Monoclinic MnFe2Al2O7 from first principles

The starting structure is that of CdAl4O7 (C2/c), with the Al on one of its sites replaced by Fe, and Cd replaced by Mn.

Method
VASP relaxed the atoms and the lattice in PBE+U, with PBE PAW potentials (O, Al, Mn_pv, Fe_pv), a 520 eV cutoff, Gaussian smearing of 0.05 eV, U = 3.9 eV on Mn d, U = 5.3 eV on Fe d and 3×3×5 k-points along the computed cell's own vectors. r2SCAN was run once at that geometry, with no U, from the same starting spins. The spins are collinear and spin–orbit coupling is left out, so no moment has an orbital part. An atom's moment is the part within a sphere round it, so the atoms' moments needn't add up to the cell's. In a test, such moments on V to Ni lay typically 0.2 to 0.4 μB from measured ordered moments. In a test, a search of spin orders like the one below ended with antiparallel spins for three in four known antiferromagnets, and with parallel ones for seven in eight ferromagnets.

Computing times, on virtual CPUs of a shared Intel Xeon server
Method | k-points | Work | Runs | Total CPU time
PBE+U (VASP) | 3×3×5 | 1 cell of 24 atoms, relaxed | 6 | 2.5 h
r2SCAN (VASP) | 3×3×5 | 1 cell of 24 atoms, fixed geometry | 1 | 1.9 h
A total includes any relaxation, mostly from another method's geometry, and further runs for band edges, spin states, other properties or references, whose cells and meshes can differ.

The relaxed crystal lies within 0.1 Å of the higher symmetry C2/c. In a test of crystals so near a higher symmetry, about one in twenty had stopped over 1 meV per atom short of its minimum. The PBE+U formation energy is against the pure elements, each relaxed by the same method but with no U on Mn or Fe. It includes the fitted corrections of Wang et al. (2021) that the Materials Project uses: −0.687 eV for each O, −1.668 eV for each Mn and −2.256 eV for each Fe. In a test on known compounds, such values lay typically 0.05 eV per atom from measured enthalpies, and over 0.18 in one case of ten. It doesn't show whether the crystal is stable against other compounds.

Structure
The crystal is monoclinic (Cc). Its 24-atom cell in JSON:
{"lattice_angstrom": [[6.7186, -4.7412, -0.2467], [6.7186, 4.7412, -0.2467], [-1.7456, 0.0, 5.0292]], "species": ["O", "O", "O", "O", "O", "O", "O", "O", "O", "O", "O", "O", "O", "O", "Al", "Al", "Al", "Al", "Mn", "Mn", "Fe", "Fe", "Fe", "Fe"], "fractional": [[0.4714, 0.5281, 0.2491], [0.5281, 0.4714, 0.7491], [0.0536, 0.1642, 0.5724], [0.8356, 0.9467, 0.9273], [0.9467, 0.8356, 0.4273], [0.1642, 0.0536, 0.0724], [0.8757, 0.3445, 0.107], [0.6551, 0.1237, 0.3921], [0.1237, 0.6551, 0.8921], [0.3445, 0.8757, 0.607], [0.7594, 0.6384, 0.538], [0.362, 0.2402, 0.9616], [0.2402, 0.362, 0.4616], [0.6384, 0.7594, 0.038], [0.0759, 0.2446, 0.3131], [0.7556, 0.9242, 0.187], [0.9242, 0.7556, 0.687], [0.2446, 0.0759, 0.8131], [0.1501, 0.8507, 0.2522], [0.8507, 0.1501, 0.7522], [0.6808, 0.5424, 0.1512], [0.4574, 0.3196, 0.349], [0.3196, 0.4574, 0.849], [0.5424, 0.6808, 0.6512]]}

Spin moments in μB, in the same order of atoms:
PBE+U: 0.00 0.00 −0.01 0.00 0.00 0.01 0.11 −0.14 0.14 −0.11 0.00 0.01 −0.01 0.00 0.00 −0.01 0.01 0.00 4.62 −4.62 4.25 −4.26 4.26 −4.25
r2SCAN: 0.00 0.00 −0.02 0.00 0.00 0.02 0.13 −0.18 0.18 −0.13 −0.01 0.01 −0.01 0.01 0.00 −0.01 0.01 0.00 4.52 −4.52 4.04 −4.06 4.06 −4.04

Results
Net spin moment of the 24-atom cell: PBE+U gives 0.00 μB, r2SCAN gives 0.00 μB
Formation energy: PBE+U gives −2.442 eV/atom
Volume: PBE+U gives 13.18 Å³ per atom

In PBE+U the state given has antiparallel spins that cancel, and a gap at the computed k-points. Its spins started with sizes of 5 μB on Mn and 5 μB on Fe. The crystal was first relaxed from a start with parallel spins, and two other patterns of signs were then tried at that geometry. The lower lay 62 meV per atom of Fe or Mn below the first state, so it was relaxed in its turn and is the one given. The first had parallel spins, with a net moment of 30.00 μB for this cell. An order that wasn't tried may lie lower. The relaxation kept the symmetry of the atoms and their starting spins. Any distortions of under 0.02 Å were then averaged out. The crystal started in the space group C2/c and ended in Cc. That change may belong to this one state at 0 K, and need not be seen in a sample.